Relaxed structures: HgS

In HgS, one Hg atom in 12 was replaced by Fe or Te. All runs used one cell of 24 atoms, in which the atoms and the lattice relaxed.

Fe substituting for Hg in HgS (P3221), 1 in 12, spin-polarized, relaxed in r2SCAN+D3(BJ):
24
Lattice="4.2365 -6.9568 0.1601 4.2365 6.9568 -0.1601 0 -0.2116 9.4883" pbc="T T T"
S 4.247 3.445 1.475
S 2.156 -0.035 1.581
S 6.413 -0.035 1.581
S 4.247 -3.515 1.688
Hg 3.669 0.926 3.148
Hg 5.678 4.459 3.106
Hg 5.801 -2.624 3.236
Hg 7.904 0.837 3.221
S 5.273 1.666 4.744
S 7.363 -1.85 4.842
S 2.957 -1.665 4.934
S 5.225 -5.408 5.012
Fe 1.619 -0.141 6.326
Hg 5.499 -0.141 6.326
Hg 3.349 3.284 6.252
Hg 3.349 -3.567 6.399
S 5.225 5.126 7.639
S 2.957 1.383 7.717
S 7.363 1.568 7.809
S 5.273 -1.948 7.907
Hg 7.904 -1.119 9.43
Hg 5.801 2.342 9.415
Hg 5.678 -4.741 9.545
Hg 3.669 -1.208 9.503

Fe substituting for Hg in HgS (P3221), 1 in 12, spin-polarized, relaxed in rVV10:
24
Lattice="4.296 -7.077 0.1388 4.296 7.077 -0.1388 0 -0.1834 9.6091" pbc="T T T"
Hg 3.72 -1.041 0.026
S 4.276 3.526 1.494
S 2.165 -0.031 1.602
S 6.477 -0.031 1.602
S 4.276 -3.587 1.709
Hg 3.72 0.98 3.177
Hg 5.752 4.573 3.154
Hg 5.861 -2.643 3.269
Hg 8.003 0.877 3.272
S 5.371 1.734 4.795
S 7.472 -1.851 4.887
S 1.019 1.556 4.949
S 3.015 -1.64 4.996
Hg 3.4 3.351 6.333
Fe 1.676 -0.122 6.406
Hg 5.599 -0.122 6.406
Hg 3.4 -3.596 6.479
S 3.015 1.395 7.816
S 1.019 -1.801 7.863
S 7.472 1.606 7.925
S 5.371 -1.979 8.017
Hg 8.003 -1.121 9.54
Hg 5.861 2.398 9.544
Hg 5.752 -4.818 9.658

Fe substituting for Hg in HgS (P3221), 1 in 12, spin-polarized, relaxed in HSE06+D3(BJ):
24
Lattice="4.1552 -6.8876 0.1463 4.1552 6.8876 -0.1463 0 -0.1932 9.3755" pbc="T T T"
S 4.122 3.402 1.468
S 2.053 -0.032 1.563
S 6.23 -0.032 1.563
S 4.122 -3.466 1.657
Hg 3.543 0.966 3.121
Hg 5.551 4.452 3.064
Hg 5.66 -2.526 3.187
Hg 7.711 0.904 3.165
S 5.173 1.687 4.691
S 7.239 -1.778 4.779
S 5.144 -5.28 4.91
S 2.937 -1.647 4.854
Hg 3.426 3.294 6.209
Hg 3.426 -3.551 6.292
Fe 1.576 -0.129 6.25
Hg 5.474 -0.129 6.25
S 2.937 1.39 7.647
S 5.144 5.022 7.591
S 7.239 1.521 7.722
S 5.173 -1.945 7.81
Hg 7.711 -1.162 9.336
Hg 5.66 2.269 9.314
Hg 5.551 -4.71 9.437
Hg 3.543 -1.224 9.379

Te substituting for Hg in HgS (P3221), 1 in 12, relaxed in r2SCAN+D3(BJ):
24
Lattice="3.809 -7.0717 -0.0247 4.4018 7.4122 -0.0116 -0.0446 0.0101 9.7176" pbc="T T T"
Hg 1.654 2.734 0.027
Hg 3.837 6.27 0.059
S 3.886 -3.344 1.517
S 6.171 0.345 1.502
S 2.096 0.185 1.636
S 4.312 3.778 1.69
Hg 7.623 1.375 3.098
Hg 5.406 -2.573 3.166
Hg 3.585 1.192 3.21
Hg 5.604 4.887 3.331
S 4.79 -5.182 4.678
S 6.845 -1.605 4.775
S 5.133 1.995 4.854
S 2.582 -1.533 5.066
Hg 3.082 -3.451 6.518
Te 1.012 -0.064 6.485
Hg 5.159 0.243 6.455
Hg 3.309 3.799 6.5
S 5.002 -1.529 8.027
S 3.09 -5.275 8.065
S 3.373 2.159 8.239
S 5.414 5.408 8.291
Hg 3.405 -0.833 9.672
Hg 5.685 2.744 9.666

Te substituting for Hg in HgS (P3221), 1 in 12, relaxed in rVV10:
24
Lattice="3.9297 -7.17 0.0001 4.4167 7.4481 -0.0158 -0.0195 -0.01 9.8688" pbc="T T T"
Hg 1.634 2.72 0.032
Hg 3.828 6.285 0.052
S 6.24 0.28 1.547
S 3.966 -3.414 1.58
S 2.104 0.148 1.682
S 4.324 3.776 1.719
Hg 5.536 -2.596 3.248
Hg 7.728 1.342 3.171
Hg 3.628 1.197 3.277
Hg 5.704 4.913 3.347
S 4.933 -5.258 4.785
S 7.033 -1.628 4.89
S 5.229 2.002 4.947
S 2.709 -1.558 5.143
Hg 3.221 -3.533 6.622
Te 1.067 -0.093 6.574
Hg 5.296 0.197 6.571
Hg 3.377 3.797 6.598
S 3.191 -5.408 8.198
S 5.13 -1.625 8.17
S 3.402 2.088 8.355
S 5.486 5.393 8.421
Hg 3.479 -0.924 9.843
Hg 5.746 2.672 9.817

Te substituting for Hg in HgS (P3221), 1 in 12, relaxed in HSE06+D3(BJ):
24
Lattice="3.7803 -6.9704 -0.0168 4.3173 7.2783 -0.0071 -0.0298 0.0075 9.5722" pbc="T T T"
Hg 1.55 2.581 0.019
Hg 3.709 6.101 0.054
S 3.803 -3.296 1.51
S 6.053 0.321 1.507
S 2.024 0.181 1.618
S 4.203 3.732 1.667
Hg 5.35 -2.502 3.111
Hg 7.495 1.375 3.091
Hg 3.511 1.219 3.169
Hg 5.519 4.858 3.268
S 4.776 -5.047 4.632
S 6.797 -1.548 4.71
S 5.09 1.995 4.789
S 2.596 -1.488 5
Hg 3.196 -3.431 6.393
Te 1.041 -0.085 6.423
Hg 5.157 0.228 6.365
Hg 3.323 3.732 6.395
S 4.971 -1.555 7.916
S 3.083 -5.239 7.97
S 3.333 2.075 8.113
S 5.334 5.277 8.146
Hg 3.33 -0.914 9.539
Hg 5.549 2.598 9.526
